Relaxed structures: In3Ga3Al2P8

One point defect at a time was put into In3Ga3Al2P8: In-on-Al antisite (site 2 of 2); P vacancy (site 5 of 8). The perfect cell has 32 atoms. Its lattice was held, and the atoms relaxed.

In3Ga3Al2P8 (Pm), relaxed in r2SCAN:
{"group": "Pm", "cell": {"a": 6.901, "b": 3.978, "c": 13.213, "beta": 100.1}, "sites": [["Al", "1a", 0.2468, 0, 0.752], ["Al", "1a", 0.7515, 0, 0.2474], ["Ga", "1a", 0.9991, 0, 0.0003], ["Ga", "1b", 0.0008, 0.5, 0.4996], ["Ga", "1b", 0.4998, 0.5, 0.0004], ["In", "1a", 0.503, 0, 0.5007], ["In", "1b", 0.2479, 0.5, 0.2454], ["In", "1b", 0.7554, 0.5, 0.7544], ["P", "1a", 0.045, 0, 0.1796], ["P", "1a", 0.3103, 0, 0.9386], ["P", "1a", 0.5486, 0, 0.6935], ["P", "1a", 0.8265, 0, 0.4333], ["P", "1b", 0.0752, 0.5, 0.6847], ["P", "1b", 0.298, 0.5, 0.4377], ["P", "1b", 0.5761, 0.5, 0.1849], ["P", "1b", 0.8161, 0.5, 0.9474]]}

In3Ga3Al2P8 (Pm), relaxed in PBEsol:
{"group": "Pm", "cell": {"a": 6.874, "b": 3.967, "c": 13.173, "beta": 100.1}, "sites": [["Al", "1a", 0.2466, 0, 0.7522], ["Al", "1a", 0.7509, 0, 0.2476], ["Ga", "1a", 0.9994, 0, 0.0001], ["Ga", "1b", 0.0003, 0.5, 0.4997], ["Ga", "1b", 0.4996, 0.5, 0.0002], ["In", "1a", 0.5031, 0, 0.5007], ["In", "1b", 0.2478, 0.5, 0.2455], ["In", "1b", 0.7557, 0.5, 0.7545], ["P", "1a", 0.0451, 0, 0.1796], ["P", "1a", 0.3106, 0, 0.9387], ["P", "1a", 0.5491, 0, 0.6934], ["P", "1a", 0.8266, 0, 0.4335], ["P", "1b", 0.0751, 0.5, 0.6845], ["P", "1b", 0.2982, 0.5, 0.4377], ["P", "1b", 0.5756, 0.5, 0.1847], ["P", "1b", 0.8163, 0.5, 0.9475]]}

In3Ga3Al2P8 (Pm), relaxed in r2SCAN+D3(BJ)-ATM:
{"group": "Pm", "cell": {"a": 6.877, "b": 3.964, "c": 13.168, "beta": 100.11}, "sites": [["Al", "1b", 0.2466, 0.5, 0.7521], ["Al", "1b", 0.7514, 0.5, 0.2475], ["Ga", "1a", 0.0006, 0, 0.4996], ["Ga", "1a", 0.4996, 0, 0.0003], ["Ga", "1b", 0.9991, 0.5, 0.0002], ["In", "1a", 0.2481, 0, 0.2454], ["In", "1a", 0.7555, 0, 0.7544], ["In", "1b", 0.5033, 0.5, 0.5007], ["P", "1a", 0.0752, 0, 0.6846], ["P", "1a", 0.2979, 0, 0.4377], ["P", "1a", 0.5762, 0, 0.1848], ["P", "1a", 0.816, 0, 0.9475], ["P", "1b", 0.0449, 0.5, 0.1796], ["P", "1b", 0.3103, 0.5, 0.9386], ["P", "1b", 0.5484, 0.5, 0.6936], ["P", "1b", 0.8267, 0.5, 0.4333]]}

A neutral In-on-Al antisite (site 2 of 2) in In3Ga3Al2P8 (Pm), 32-atom cell, relaxed in r2SCAN:
32
Lattice="0 7.9562 0 6.901 -3.9781 -0.0046 -4.5919 0 -13.0055" pbc="T T T"
P 0.021 0 -12.35
P -3.446 1.991 -12.329
P -3.446 5.965 -12.329
P 0.024 3.978 -12.21
In 3.429 -1.982 -9.824
In 0.043 0 -9.796
In 3.429 1.982 -9.824
Al 0.036 3.978 -9.777
P -2.294 0 -8.963
P -2.183 3.978 -9.023
P 1.114 -2.081 -8.848
P 1.114 2.081 -8.848
In 4.588 0 -6.518
Ga 1.159 2.002 -6.465
In 4.573 3.978 -6.477
Ga 1.159 5.954 -6.465
P -1.044 1.991 -5.691
P -1.044 5.966 -5.691
P 2.202 0 -5.634
P 2.198 3.978 -5.599
In 5.756 -1.99 -3.197
Al 2.285 0 -3.222
In 5.756 1.99 -3.197
Al 2.288 3.978 -3.219
P 3.349 -1.994 -2.424
P 3.349 1.994 -2.424
P 0.11 3.978 -2.356
P 0.104 0 -2.338
Ga 0.005 0 -0.006
Ga 3.445 2.002 -0.038
Ga 0.017 3.978 -0.037
Ga 3.445 5.955 -0.038

A neutral In-on-Al antisite (site 2 of 2) in In3Ga3Al2P8 (Pm), 32-atom cell, relaxed in PBEsol:
32
Lattice="0 7.9343 0 6.874 -3.9671 -0.0049 -4.5735 0 -12.9653" pbc="T T T"
P 0.02 0 -12.309
P -3.433 1.986 -12.291
P -3.433 5.949 -12.291
P 0.023 3.967 -12.176
In 3.414 -1.977 -9.795
In 0.044 0 -9.766
In 3.414 1.977 -9.795
Al 0.036 3.967 -9.752
P -2.179 3.967 -8.994
P -2.285 0 -8.934
P 1.109 -2.073 -8.821
P 1.109 2.073 -8.821
In 4.57 0 -6.499
In 4.554 3.967 -6.457
Ga 1.157 1.996 -6.447
Ga 1.157 5.939 -6.447
P -1.041 1.985 -5.673
P -1.041 5.949 -5.673
P 2.194 0 -5.62
P 2.188 3.967 -5.586
In 5.735 -1.984 -3.188
Al 2.28 0 -3.215
In 5.735 1.984 -3.188
Al 2.284 3.967 -3.211
P 3.339 -1.988 -2.413
P 3.339 1.988 -2.413
P 0.102 0 -2.33
P 0.108 3.967 -2.348
Ga 0.003 0 -0.003
Ga 3.432 1.996 -0.035
Ga 0.015 3.967 -0.032
Ga 3.432 5.938 -0.035

A neutral In-on-Al antisite (site 2 of 2) in In3Ga3Al2P8 (Pm), 32-atom cell, relaxed in r2SCAN+D3(BJ)-ATM:
32
Lattice="0 7.9277 0 6.877 -3.9638 -0.0051 -4.575 0 -12.9599" pbc="T T T"
P 0.022 0 -12.309
P -3.433 1.984 -12.287
P -3.433 5.944 -12.287
P 0.025 3.964 -12.169
In 3.417 -1.975 -9.79
In 0.046 0 -9.763
In 3.417 1.975 -9.79
Al 0.037 3.964 -9.745
P -2.174 3.964 -8.992
P -2.283 0 -8.931
P 1.11 -2.074 -8.816
P 1.11 2.074 -8.816
In 4.571 0 -6.496
In 4.556 3.964 -6.454
Ga 1.156 1.995 -6.443
Ga 1.156 5.933 -6.443
P -1.04 1.984 -5.671
P -1.04 5.944 -5.671
P 2.194 0 -5.615
P 2.189 3.964 -5.58
In 5.735 -1.982 -3.186
Al 2.277 0 -3.212
In 5.735 1.982 -3.186
Al 2.281 3.964 -3.208
P 3.336 -1.987 -2.415
P 3.336 1.987 -2.415
P 0.104 0 -2.329
P 0.111 3.964 -2.347
Ga 0.004 0 -0.005
Ga 3.433 1.995 -0.038
Ga 0.017 3.964 -0.035
Ga 3.433 5.933 -0.038

A neutral P vacancy (site 5 of 8) in In3Ga3Al2P8 (Pm), 32-atom cell, spin-polarized, relaxed in r2SCAN:
31
Lattice="0 7.9562 0 6.901 -3.9781 -0.0046 -4.5919 0 -13.0055" pbc="T T T"
Ga 2.299 0.029 -12.992
Ga 2.299 3.949 -12.992
Ga -1.271 5.967 -12.994
P -0.029 -0.019 -12.257
P -3.484 1.989 -12.328
P -0.029 3.997 -12.257
P -3.565 5.967 -12.092
Al -0.126 -0.236 -9.896
Al -0.126 4.214 -9.896
In -3.393 1.989 -9.823
In 2.776 1.989 -9.404
P -2.285 -0.112 -9.042
P -2.285 4.09 -9.042
P 1.119 -1.989 -8.902
Ga 1.457 1.989 -6.615
Ga 1.214 -1.989 -6.466
In -2.17 0.053 -6.537
In -2.17 3.925 -6.537
P -0.785 1.989 -5.785
P -0.986 5.967 -5.698
P 2.339 -0.037 -5.645
P 2.339 4.015 -5.645
Al 2.318 -0.008 -3.229
In -1.083 1.989 -3.236
Al 2.318 3.986 -3.229
In -1.116 5.967 -3.196
P 3.379 -1.989 -2.423
P 3.373 1.989 -2.419
P 0.135 -0.007 -2.327
P 0.135 3.986 -2.327
Ga 3.397 1.989 -0.021

A neutral P vacancy (site 5 of 8) in In3Ga3Al2P8 (Pm), 32-atom cell, spin-polarized, relaxed in PBEsol:
31
Lattice="0 7.9343 0 6.874 -3.9671 -0.0049 -4.5735 0 -12.9653" pbc="T T T"
Ga 2.293 0.03 -12.945
Ga 2.293 3.937 -12.945
Ga -1.26 5.951 -12.94
P -3.47 1.984 -12.287
P -0.024 -0.015 -12.217
P -0.024 3.982 -12.217
P -3.547 5.951 -12.037
Al -0.115 -0.215 -9.853
Al -0.115 4.182 -9.853
In -3.369 1.984 -9.787
In 2.733 1.984 -9.381
P -2.29 -0.131 -9.021
P -2.29 4.098 -9.021
P 1.123 -1.984 -8.871
Ga 1.452 1.984 -6.611
Ga 1.207 -1.984 -6.451
In -2.164 0.055 -6.524
In -2.164 3.913 -6.524
P -0.779 1.984 -5.77
P -0.989 5.951 -5.683
P 2.328 -0.037 -5.639
P 2.328 4.004 -5.639
Al 2.312 -0.007 -3.225
In -1.079 1.984 -3.228
Al 2.312 3.974 -3.225
In -1.109 5.951 -3.19
P 3.369 -1.984 -2.411
P 3.364 1.984 -2.411
P 0.134 -0.007 -2.318
P 0.134 3.974 -2.318
Ga 3.386 1.984 -0.017

A neutral P vacancy (site 5 of 8) in In3Ga3Al2P8 (Pm), 32-atom cell, spin-polarized, relaxed in r2SCAN+D3(BJ)-ATM:
31
Lattice="0 7.9277 0 6.877 -3.9638 -0.0051 -4.575 0 -12.9599" pbc="T T T"
Ga 2.29 0.027 -12.945
Ga 2.29 3.936 -12.945
Ga -1.267 5.946 -12.942
P -3.471 1.982 -12.284
P -0.028 -0.018 -12.213
P -0.028 3.982 -12.213
P -3.556 5.946 -12.045
Al -0.117 -0.226 -9.856
Al -0.117 4.19 -9.856
In -3.375 1.982 -9.786
In 2.746 1.982 -9.373
P -2.279 -0.12 -9.015
P -2.279 4.084 -9.015
P 1.12 -1.982 -8.869
Ga 1.455 1.982 -6.6
In -2.162 0.052 -6.518
In -2.162 3.912 -6.518
Ga 1.212 -1.982 -6.445
P -0.777 1.982 -5.77
P -0.98 5.946 -5.678
P 2.333 -0.036 -5.627
P 2.333 4 -5.627
Al 2.311 -0.007 -3.219
In -1.082 1.982 -3.227
Al 2.311 3.971 -3.219
In -1.112 5.946 -3.185
P 3.367 -1.982 -2.411
P 3.361 1.982 -2.41
P 0.135 -0.007 -2.318
P 0.135 3.97 -2.318
Ga 3.386 1.982 -0.02
